Relaxed structures: InGa3As2SbP

In InGa3As2SbP, every Ga atom was replaced by B or Al. Each began in the structure of InGa3As2SbP, and the atoms and the lattice relaxed within its symmetry.

InGa3As2SbP (Pm), relaxed in HISS (our DFT code):
{"group": "Pm", "cell": {"a": 7.119, "b": 4.105, "c": 7.141, "beta": 109.52}, "sites": [["As", "1a", 0.1332, 0, 0.8638], ["As", "1a", 0.6232, 0, 0.3746], ["Ga", "1a", 0.006, 0, 0.4957], ["Ga", "1a", 0.4916, 0, 0.0102], ["Ga", "1b", 0.4876, 0.5, 0.4852], ["In", "1b", 0.0161, 0.5, 0.0121], ["P", "1b", 0.1295, 0.5, 0.3881], ["Sb", "1b", 0.6128, 0.5, 0.8703]]}

InGa3As2SbP (Pm), relaxed in HSE06 (our DFT code):
{"group": "Pm", "cell": {"a": 7.17, "b": 4.135, "c": 7.192, "beta": 109.52}, "sites": [["As", "1a", 0.1332, 0, 0.8638], ["As", "1a", 0.6233, 0, 0.3747], ["Ga", "1a", 0.0061, 0, 0.4956], ["Ga", "1a", 0.4916, 0, 0.0103], ["Ga", "1b", 0.4874, 0.5, 0.485], ["In", "1b", 0.0162, 0.5, 0.0122], ["P", "1b", 0.1295, 0.5, 0.3881], ["Sb", "1b", 0.6127, 0.5, 0.8702]]}

InB3As2SbP (Pm), relaxed in PBEsol (our DFT code):
{"group": "Pm", "cell": {"a": 6.344, "b": 3.427, "c": 7.198, "beta": 108.35}, "sites": [["As", "1a", 0.1445, 0, 0.8301], ["As", "1a", 0.6381, 0, 0.4228], ["B", "1a", 0.4707, 0, 0.8787], ["B", "1a", 0.9831, 0, 0.5358], ["B", "1b", 0.5331, 0.5, 0.5404], ["In", "1b", 0.9924, 0.5, 0.0307], ["P", "1b", 0.5914, 0.5, 0.83], ["Sb", "1b", 0.1467, 0.5, 0.4315]]}

InB3As2SbP (Pm), relaxed in HISS (our DFT code):
{"group": "Pm", "cell": {"a": 6.29, "b": 3.489, "c": 7.121, "beta": 108.22}, "sites": [["As", "1a", 0.1405, 0, 0.8326], ["As", "1a", 0.6379, 0, 0.4255], ["B", "1a", 0.4682, 0, 0.8808], ["B", "1a", 0.986, 0, 0.5319], ["B", "1b", 0.5291, 0.5, 0.54], ["In", "1b", 0.0025, 0.5, 0.0262], ["P", "1b", 0.595, 0.5, 0.8355], ["Sb", "1b", 0.1409, 0.5, 0.4274]]}

InB3As2SbP (Pm), relaxed in HSE06 (our DFT code):
{"group": "Pm", "cell": {"a": 6.325, "b": 3.49, "c": 7.181, "beta": 108.23}, "sites": [["As", "1a", 0.1412, 0, 0.8314], ["As", "1a", 0.6376, 0, 0.4255], ["B", "1a", 0.4683, 0, 0.879], ["B", "1a", 0.9851, 0, 0.5326], ["B", "1b", 0.53, 0.5, 0.5407], ["In", "1b", 0.0016, 0.5, 0.0275], ["P", "1b", 0.5942, 0.5, 0.8344], ["Sb", "1b", 0.142, 0.5, 0.4289]]}

InB3As2SbP (Pm), relaxed in LDA (CP2K):
{"group": "Pm", "cell": {"a": 6.302, "b": 3.421, "c": 7.078, "beta": 108.23}, "sites": [["As", "1a", 0.1453, 0, 0.8304], ["As", "1a", 0.6381, 0, 0.4213], ["B", "1a", 0.473, 0, 0.8874], ["B", "1a", 0.9843, 0, 0.533], ["B", "1b", 0.5313, 0.5, 0.5398], ["In", "1b", 0.9921, 0.5, 0.027], ["P", "1b", 0.5905, 0.5, 0.8325], ["Sb", "1b", 0.1454, 0.5, 0.4287]]}

InAl3As2SbP (Pm), relaxed in PBEsol (our DFT code):
{"group": "Pm", "cell": {"a": 7.138, "b": 4.127, "c": 7.177, "beta": 109.46}, "sites": [["Al", "1a", 0.0068, 0, 0.4947], ["Al", "1a", 0.4919, 0, 0.0142], ["Al", "1b", 0.4867, 0.5, 0.4821], ["As", "1a", 0.1336, 0, 0.862], ["As", "1a", 0.6263, 0, 0.378], ["In", "1b", 0.0149, 0.5, 0.0114], ["P", "1b", 0.1292, 0.5, 0.389], ["Sb", "1b", 0.6106, 0.5, 0.8685]]}

InAl3As2SbP (Pm), relaxed in HISS (our DFT code):
{"group": "Pm", "cell": {"a": 7.125, "b": 4.117, "c": 7.16, "beta": 109.48}, "sites": [["Al", "1a", 0.0066, 0, 0.4953], ["Al", "1a", 0.4915, 0, 0.013], ["Al", "1b", 0.4871, 0.5, 0.4829], ["As", "1a", 0.1335, 0, 0.863], ["As", "1a", 0.6255, 0, 0.3769], ["In", "1b", 0.015, 0.5, 0.0113], ["P", "1b", 0.1294, 0.5, 0.3886], ["Sb", "1b", 0.6115, 0.5, 0.8691]]}

InAl3As2SbP (Pm), relaxed in HSE06 (our DFT code):
{"group": "Pm", "cell": {"a": 7.155, "b": 4.135, "c": 7.194, "beta": 109.48}, "sites": [["Al", "1a", 0.0067, 0, 0.4952], ["Al", "1a", 0.4916, 0, 0.0131], ["Al", "1b", 0.4869, 0.5, 0.4828], ["As", "1a", 0.1337, 0, 0.8624], ["As", "1a", 0.6255, 0, 0.377], ["In", "1b", 0.0151, 0.5, 0.0115], ["P", "1b", 0.1294, 0.5, 0.3893], ["Sb", "1b", 0.611, 0.5, 0.8688]]}

InAl3As2SbP (Pm), relaxed in LDA (CP2K):
{"group": "Pm", "cell": {"a": 7.086, "b": 4.097, "c": 7.121, "beta": 109.46}, "sites": [["Al", "1a", 0.0059, 0, 0.4946], ["Al", "1a", 0.4922, 0, 0.0132], ["Al", "1b", 0.4871, 0.5, 0.483], ["As", "1a", 0.1342, 0, 0.862], ["As", "1a", 0.6255, 0, 0.3772], ["In", "1b", 0.0149, 0.5, 0.0115], ["P", "1b", 0.1294, 0.5, 0.3896], ["Sb", "1b", 0.6107, 0.5, 0.8689]]}

InAl3As2SbP (Pm), held on the lattice of InGa3As2SbP, relaxed in r2SCAN (our DFT code):
{"group": "Pm", "cell": {"a": 7.165, "b": 4.13, "c": 7.185, "beta": 109.5}, "sites": [["Al", "1a", 0.0065, 0, 0.4953], ["Al", "1a", 0.4913, 0, 0.0134], ["Al", "1b", 0.4869, 0.5, 0.4825], ["As", "1a", 0.1342, 0, 0.8621], ["As", "1a", 0.6257, 0, 0.3771], ["In", "1b", 0.0148, 0.5, 0.0111], ["P", "1b", 0.1297, 0.5, 0.3896], ["Sb", "1b", 0.611, 0.5, 0.8689]]}

InAl3As2SbP (Pm), held on the lattice of InGa3As2SbP, relaxed in PBEsol (our DFT code):
{"group": "Pm", "cell": {"a": 7.14, "b": 4.117, "c": 7.163, "beta": 109.46}, "sites": [["Al", "1a", 0.0067, 0, 0.4946], ["Al", "1a", 0.4917, 0, 0.0144], ["Al", "1b", 0.4865, 0.5, 0.482], ["As", "1a", 0.1338, 0, 0.8619], ["As", "1a", 0.6267, 0, 0.3783], ["In", "1b", 0.0146, 0.5, 0.0112], ["P", "1b", 0.1293, 0.5, 0.389], ["Sb", "1b", 0.6107, 0.5, 0.8685]]}

InAl3As2SbP (Pm), held on the lattice of InGa3As2SbP, relaxed in HISS (our DFT code):
{"group": "Pm", "cell": {"a": 7.118, "b": 4.106, "c": 7.14, "beta": 109.5}, "sites": [["Al", "1a", 0.0064, 0, 0.4951], ["Al", "1a", 0.4914, 0, 0.0131], ["Al", "1b", 0.487, 0.5, 0.4827], ["As", "1a", 0.1335, 0, 0.8629], ["As", "1a", 0.6257, 0, 0.3771], ["In", "1b", 0.0149, 0.5, 0.0112], ["P", "1b", 0.1294, 0.5, 0.3887], ["Sb", "1b", 0.6116, 0.5, 0.8691]]}

InAl3As2SbP (Pm), held on the lattice of InGa3As2SbP, relaxed in HSE06 (our DFT code):
{"group": "Pm", "cell": {"a": 7.169, "b": 4.136, "c": 7.19, "beta": 109.49}, "sites": [["Al", "1a", 0.0067, 0, 0.4952], ["Al", "1a", 0.4915, 0, 0.013], ["Al", "1b", 0.4868, 0.5, 0.4827], ["As", "1a", 0.1339, 0, 0.8625], ["As", "1a", 0.6256, 0, 0.3771], ["In", "1b", 0.0148, 0.5, 0.0112], ["P", "1b", 0.1296, 0.5, 0.3893], ["Sb", "1b", 0.6112, 0.5, 0.869]]}

InAl3As2SbP (Pm), held on the lattice of InGa3As2SbP, relaxed in LDA (CP2K):
{"group": "Pm", "cell": {"a": 7.092, "b": 4.089, "c": 7.112, "beta": 109.47}, "sites": [["Al", "1a", 0.0058, 0, 0.4945], ["Al", "1a", 0.492, 0, 0.0133], ["Al", "1b", 0.487, 0.5, 0.4829], ["As", "1a", 0.1344, 0, 0.862], ["As", "1a", 0.6257, 0, 0.3773], ["In", "1b", 0.0146, 0.5, 0.0114], ["P", "1b", 0.1296, 0.5, 0.3897], ["Sb", "1b", 0.6108, 0.5, 0.8689]]}
